Relaxed structures: ZnN4H8Cl2

In ZnN4H8Cl2, every Zn atom was replaced by Cd or Hg. Each began in the structure of ZnN4H8Cl2, and the atoms and the lattice relaxed within its symmetry.

ZnN4H8Cl2 (C2/m), relaxed in HSE06 (VASP):
{"group": "C2/m", "cell": {"a": 8.981, "b": 8.141, "c": 4.154, "beta": 104.05}, "sites": [["Cl", "4i", 0.2168, 0.5, 0.9971], ["H", "8j", 0.0537, 0.2997, 0.2896], ["H", "8j", 0.1566, 0.1583, 0.5299], ["N", "8j", 0.0498, 0.186, 0.3898], ["Zn", "2a", 0, 0, 0]]}

ZnN4H8Cl2 (C2/m), relaxed in PBEsol (VASP):
{"group": "C2/m", "cell": {"a": 8.815, "b": 7.915, "c": 4.082, "beta": 104.9}, "sites": [["Cl", "4i", 0.2095, 0.5, 0.9963], ["H", "8j", 0.0573, 0.3073, 0.2878], ["H", "8j", 0.1619, 0.1583, 0.5431], ["N", "8j", 0.052, 0.1887, 0.391], ["Zn", "2a", 0, 0, 0]]}

ZnN4H8Cl2 (C2/m), relaxed in r2SCAN (VASP):
{"group": "C2/m", "cell": {"a": 8.907, "b": 7.964, "c": 4.131, "beta": 106.07}, "sites": [["Cl", "4i", 0.2109, 0.5, 0.9741], ["H", "8j", 0.0525, 0.306, 0.2908], ["H", "8j", 0.1598, 0.1627, 0.5422], ["N", "8j", 0.0506, 0.1888, 0.3907], ["Zn", "2a", 0, 0, 0]]}

ZnN4H8Cl2 (C2/m), relaxed in SOGGA11 (VASP) (doubtful: it relaxed to a cell whose proportions differ from the given one's by over 8%):
{"group": "C2/m", "cell": {"a": 9.629, "b": 9.437, "c": 4.556, "beta": 101.84}, "sites": [["Cl", "4i", 0.246, 0.5, 0.9747], ["H", "8j", 0.039, 0.2699, 0.29], ["H", "8j", 0.1426, 0.1512, 0.4866], ["N", "8j", 0.0414, 0.1728, 0.3864], ["Zn", "2a", 0, 0, 0]]}

CdN4H8Cl2 (C2/m), relaxed in PBEsol (VASP):
{"group": "C2/m", "cell": {"a": 9.106, "b": 8.031, "c": 4.307, "beta": 107.17}, "sites": [["Cd", "2a", 0, 0, 0], ["Cl", "4i", 0.2056, 0.5, 0.0128], ["H", "8j", 0.0604, 0.3208, 0.3075], ["H", "8j", 0.1598, 0.1761, 0.5716], ["N", "8j", 0.0543, 0.2054, 0.4095]]}

CdN4H8Cl2 (C2/m), relaxed in r2SCAN (VASP):
{"group": "C2/m", "cell": {"a": 9.195, "b": 8.101, "c": 4.355, "beta": 107.77}, "sites": [["Cd", "2a", 0, 0, 0], ["Cl", "4i", 0.2071, 0.5, 0.9918], ["H", "8j", 0.056, 0.3202, 0.3087], ["H", "8j", 0.1577, 0.1824, 0.5688], ["N", "8j", 0.0532, 0.2064, 0.4082]]}

HgN4H8Cl2 (C2/m), relaxed in PBEsol (VASP):
{"group": "C2/m", "cell": {"a": 9.323, "b": 7.977, "c": 4.322, "beta": 108.55}, "sites": [["Cl", "4i", 0.1994, 0.5, 0.0264], ["H", "8j", 0.0614, 0.3255, 0.3116], ["H", "8j", 0.1578, 0.1785, 0.5846], ["Hg", "2a", 0, 0, 0], ["N", "8j", 0.0545, 0.2104, 0.4167]]}

HgN4H8Cl2 (C2/m), relaxed in r2SCAN (VASP):
{"group": "C2/m", "cell": {"a": 9.386, "b": 8.066, "c": 4.363, "beta": 108.75}, "sites": [["Cl", "4i", 0.2012, 0.5, 0.0054], ["H", "8j", 0.0572, 0.3246, 0.3118], ["H", "8j", 0.156, 0.1853, 0.5806], ["Hg", "2a", 0, 0, 0], ["N", "8j", 0.0537, 0.2114, 0.4147]]}

HgN4H8Cl2 (C2/m), held on the lattice of ZnN4H8Cl2, relaxed in HSE06 (VASP):
{"group": "C2/m", "cell": {"a": 8.977, "b": 8.149, "c": 4.155, "beta": 103.84}, "sites": [["Cl", "4i", 0.1999, 0.5, 0.0175], ["H", "8j", 0.0651, 0.3231, 0.2997], ["H", "8j", 0.1584, 0.1832, 0.5654], ["Hg", "2a", 0, 0, 0], ["N", "8j", 0.0566, 0.2123, 0.4078]]}

HgN4H8Cl2 (C2/m), held on the lattice of ZnN4H8Cl2, relaxed in PBEsol (VASP):
{"group": "C2/m", "cell": {"a": 8.815, "b": 7.915, "c": 4.082, "beta": 104.9}, "sites": [["Cl", "4i", 0.1933, 0.5, 0.0112], ["H", "8j", 0.0703, 0.3308, 0.3003], ["H", "8j", 0.1637, 0.1833, 0.5847], ["Hg", "2a", 0, 0, 0], ["N", "8j", 0.0597, 0.2156, 0.413]]}

HgN4H8Cl2 (C2/m), held on the lattice of ZnN4H8Cl2, relaxed in r2SCAN (VASP):
{"group": "C2/m", "cell": {"a": 8.908, "b": 7.966, "c": 4.13, "beta": 106.1}, "sites": [["Cl", "4i", 0.1944, 0.5, 0.9977], ["H", "8j", 0.0657, 0.3309, 0.3038], ["H", "8j", 0.162, 0.19, 0.5856], ["Hg", "2a", 0, 0, 0], ["N", "8j", 0.0586, 0.2171, 0.4129]]}
